Computed properties of CrFeBi2 (P-3m1)

CrFeBi2 was built from CrFeSb2 (P-3m1; itself made from MnSb by substitution) by replacing Sb by Bi.

How was it computed?
PBEsol: plane-wave DFT (GPAW), gave the structure
r2SCAN: meta-GGA DFT (VASP), at the PBEsol geometry

Computing times, on virtual CPUs of a shared server
Method | k-points | One run
PBEsol (GPAW) | 12×12×8 | 3.1 min on 8 CPUs
r2SCAN (VASP) | 12×12×8 | not given
One run is the wall time to compute the 4-atom cell from scratch, at fixed geometry with those k-points, plus any analysis of its bands, orbitals and charges, which differs between methods.

The density of states is a broadened average over interpolated bands, and can be 20% or more from the value at the Fermi level itself. The Fermi velocity is from interpolated bands, which at times puts it 10 to 20% too low. The spins were started parallel, and another order may lie lower. A review of the runs doubts the spin moment per atom, density of states and mean Fermi velocity from LDA (CP2K), as the run may have ended in a false, metastable or unconverged electronic or spin state.

What does the calculation predict?
Method | Spin moment per atom (μB) | Volume per atom (Å³) | Density of states at E_F (states/eV per atom) | Mean Fermi velocity (10⁵ m/s)
PBEsol | 1.14 | 20.25 | 1.30 | 2.6
r2SCAN | 1.54 | n/a | 0.69 | 4.2

It has no band gap in PBEsol, and the states at the Fermi level are mainly Fe d. Local-orbital LDA in the program CP2K disagrees on the spin moment per atom, giving 0.00 μB. The machine-learned potential MACE-MPA-0 has no result, as it relaxes the crystal to another structure.

Where are the atoms?
{"space_group": "P-3m1 (No. 164)", "abc_angstrom": [4.131, 4.131, 5.482], "angles": [90, 90, 120], "sites": [["Cr", "1b", 0, 0, 0.5], ["Fe", "1a", 0, 0, 0], ["Bi", "2d", 0.3333, 0.6667, 0.2363]]}